Relaxed structures: WSTe

In WSTe, one Te atom in 8 was replaced by Sb, I or Bi. All runs used one cell of 24 atoms, in which the atoms and the lattice relaxed.

Sb substituting for Te in WSTe (P-6m2), 1 in 8, relaxed in PBE+D3(BJ) (GPAW):
{"group": "P3m1", "cell": {"a": 6.561, "c": 13.057}, "sites": [["S", "1b", "1/3", "2/3", 0.3827], ["S", "1b", "1/3", "2/3", 0.6176], ["S", "3d", 0.3333, 0.1667, 0.6176], ["S", "3d", 0.3334, 0.1667, 0.3826], ["Sb", "1a", 0, 0, 0.1554], ["Te", "1a", 0, 0, 0.8508], ["Te", "3d", 0.5002, 0.0005, 0.1466], ["Te", "3d", 0.5006, 0.0011, 0.852], ["W", "1a", 0, 0, 0.5001], ["W", "1b", "1/3", "2/3", 0.9997], ["W", "3d", 0.3292, 0.1646, 0.9988], ["W", "3d", 0.5001, 0.0001, 0.5003]]}

I substituting for Te in WSTe (P-6m2), 1 in 8, spin-polarized, relaxed in PBE+D3(BJ) (GPAW) (doubtful):
{"group": "P3m1", "cell": {"a": 6.621, "c": 12.918}, "sites": [["I", "1a", 0, 0, 0.1507], ["S", "1b", "1/3", "2/3", 0.3822], ["S", "1b", "1/3", "2/3", 0.6174], ["S", "3d", 0.3333, 0.1666, 0.3823], ["S", "3d", 0.3335, 0.1667, 0.6174], ["Te", "1a", 0, 0, 0.8524], ["Te", "3d", 0.0006, 0.5003, 0.1482], ["Te", "3d", 0.5004, 0.0007, 0.8519], ["W", "1a", 0, 0, 0.4999], ["W", "1b", "1/3", "2/3", 0.0001], ["W", "3d", 0.0002, 0.5001, 0.4998], ["W", "3d", 0.3355, 0.1677, 0.9996]]}

Bi substituting for Te in WSTe (P-6m2), 1 in 8, relaxed in PBE+D3(BJ) (GPAW):
{"group": "P3m1", "cell": {"a": 6.574, "c": 13.1}, "sites": [["Bi", "1a", 0, 0, 0.1631], ["S", "1b", "1/3", "2/3", 0.3838], ["S", "1b", "1/3", "2/3", 0.6179], ["S", "3d", 0.3333, 0.1666, 0.6178], ["S", "3d", 0.3341, 0.167, 0.384], ["Te", "1a", 0, 0, 0.8501], ["Te", "3d", 0.5003, 0.0005, 0.1442], ["Te", "3d", 0.5007, 0.0014, 0.8513], ["W", "1a", 0, 0, 0.5009], ["W", "1b", "1/3", "2/3", 0.9982], ["W", "3d", 0.0001, 0.5, 0.501], ["W", "3d", 0.3291, 0.1646, 0.9969]]}
